Relaxed structures: HfSe2

A uniaxial stress strained HfSe2 along [11-20]. Positive strain is tensile. The atoms and the rest of the lattice relaxed, so that the only stress is the imposed one.

HfSe2 (P-3m1), -0.5% uniaxial strain along [11-20], relaxed in r2SCAN+D3(BJ) (VASP):
{"group": "C2/m", "cell": {"a": 6.491, "b": 3.725, "c": 6.205, "beta": 90.1}, "sites": [["Hf", "2a", 0, 0, 0], ["Se", "4i", 0.1667, 0.5, 0.749]]}

HfSe2 (P-3m1), -0.5% uniaxial strain along [11-20], relaxed in rev-vdW-DF2 (VASP):
{"group": "C2/m", "cell": {"a": 6.475, "b": 3.716, "c": 6.171, "beta": 90.1}, "sites": [["Hf", "2a", 0, 0, 0], ["Se", "4i", 0.1667, 0.5, 0.7432]]}

HfSe2 (P-3m1), -1% uniaxial strain along [11-20], relaxed in r2SCAN+D3(BJ) (VASP):
{"group": "C2/m", "cell": {"a": 6.497, "b": 3.706, "c": 6.21, "beta": 90.19}, "sites": [["Hf", "2a", 0, 0, 0], ["Se", "4i", 0.1668, 0.5, 0.7487]]}

HfSe2 (P-3m1), -1% uniaxial strain along [11-20], relaxed in rev-vdW-DF2 (VASP):
{"group": "C2/m", "cell": {"a": 6.481, "b": 3.697, "c": 6.177, "beta": 90.19}, "sites": [["Hf", "2a", 0, 0, 0], ["Se", "4i", 0.1668, 0.5, 0.7428]]}

HfSe2 (P-3m1), -1% uniaxial strain along [11-20], relaxed in r2SCAN+rVV10 (VASP):
{"group": "C2/m", "cell": {"a": 6.507, "b": 3.712, "c": 6.226, "beta": 90.2}, "sites": [["Hf", "2a", 0, 0, 0], ["Se", "4i", 0.1667, 0.5, 0.749]]}

HfSe2 (P-3m1), -1.5% uniaxial strain along [11-20], relaxed in r2SCAN+D3(BJ) (VASP):
{"group": "C2/m", "cell": {"a": 6.503, "b": 3.688, "c": 6.215, "beta": 90.29}, "sites": [["Hf", "2a", 0, 0, 0], ["Se", "4i", 0.1668, 0.5, 0.7484]]}

HfSe2 (P-3m1), -1.5% uniaxial strain along [11-20], relaxed in rev-vdW-DF2 (VASP):
{"group": "C2/m", "cell": {"a": 6.487, "b": 3.678, "c": 6.182, "beta": 90.29}, "sites": [["Hf", "2a", 0, 0, 0], ["Se", "4i", 0.1669, 0.5, 0.7425]]}

HfSe2 (P-3m1), -1.5% uniaxial strain along [11-20], other dimensions held, relaxed in r2SCAN+D3(BJ) (VASP):
{"group": "C2/m", "cell": {"a": 6.484, "b": 3.688, "c": 6.199, "beta": 90.0}, "sites": [["Hf", "2a", 0, 0, 0], ["Se", "4i", 0.1678, 0.5, 0.7475]]}

HfSe2 (P-3m1), -1.5% uniaxial strain along [11-20], other dimensions held, relaxed in rev-vdW-DF2 (VASP):
{"group": "C2/m", "cell": {"a": 6.468, "b": 3.678, "c": 6.166, "beta": 90.0}, "sites": [["Hf", "2a", 0, 0, 0], ["Se", "4i", 0.1678, 0.5, 0.7416]]}
